Crystal record: Yb3InN2 (P63/mmc)

Yb3InN2 was built from Y3InN2 (P63/mmc) by replacing Y by Yb.

r2SCAN: meta-GGA DFT (VASP), gave the structure
PBEsol: plane-wave DFT (VASP), relaxed for itself
PET-OMat-S: machine-learned potential, relaxed for itself
optPBE-vdW: plane-wave DFT (VASP), relaxed for itself

Computing times, on virtual CPUs of a shared Intel Xeon server
Method | k-points | One run
r2SCAN (VASP) | 11×11×2 | 2.4 min on 8 CPUs
PBEsol (VASP) | 11×11×2 | 77 s on 4 CPUs
optPBE-vdW (VASP) | 11×11×2 | 2.4 min on 4 CPUs
PET-OMat-S | n/a | under 1 s on 1 CPU
One run is the wall time to compute the 12-atom cell from scratch, at fixed geometry with those k-points, plus any analysis of its bands, orbitals and charges, which differs between methods.

r2SCAN: The 4f electrons are frozen in the core as in Yb2+, so there are no 4f levels or moments. PBEsol: The 4f electrons are frozen in the core as in Yb2+, so there are no 4f levels or moments; without U the 4f levels lie too near the Fermi level. optPBE-vdW: The 4f electrons are frozen in the core as in Yb2+, so there are no 4f levels or moments. r2SCAN (VASP): With the Yb_2 pseudopotential, volumes can be far from those in all-electron runs with the same functional: YbO's is 5% smaller and YbF2's over 10% smaller, while YbS's is 4% larger. PBEsol (VASP): With the Yb_2 pseudopotential, volumes can be far from those in all-electron runs with the same functional: YbO's is 5% smaller and YbF2's over 10% smaller, while YbS's is 4% larger. optPBE-vdW (VASP): With the Yb_2 pseudopotential, volumes can be far from those in all-electron runs with the same functional: YbO's is 5% smaller and YbF2's over 10% smaller, while YbS's is 4% larger. optPBE-vdW is a nonlocal van der Waals functional whose exchange was fitted to molecular dimers. The density of states is a broadened average over interpolated bands, and can be 20% or more from the value at the Fermi level itself.

The crystal is hexagonal, P63/mmc (No. 194), with a = 3.422 Å, c = 22.818 Å. Its sites are N 4f (2/3, 1/3, 0.0672); Yb 2a (0, 0, 0), 4f (1/3, 2/3, 0.1149); In 2b (0, 0, 1/4).

At 0 K, PET-OMat-S finds no imaginary vibration in a supercell of 48 atoms.

Property | r2SCAN | PBEsol | PET-OMat-S | optPBE-vdW
Formation energy (eV/atom) | −1.044 | −0.926 | −1.445 | n/a
Volume per atom (Å³) | 19.29 | 18.73 | 17.71 | 20.07
Bulk modulus (GPa) | n/a | n/a | 104 | n/a
Density of states within 0.4 eV of E_F (states/eV per atom) | 0.93 | 0.92 | n/a | 1.05

It has no band gap in r2SCAN, and the states at the Fermi level are mainly N p, Yb d and Yb p.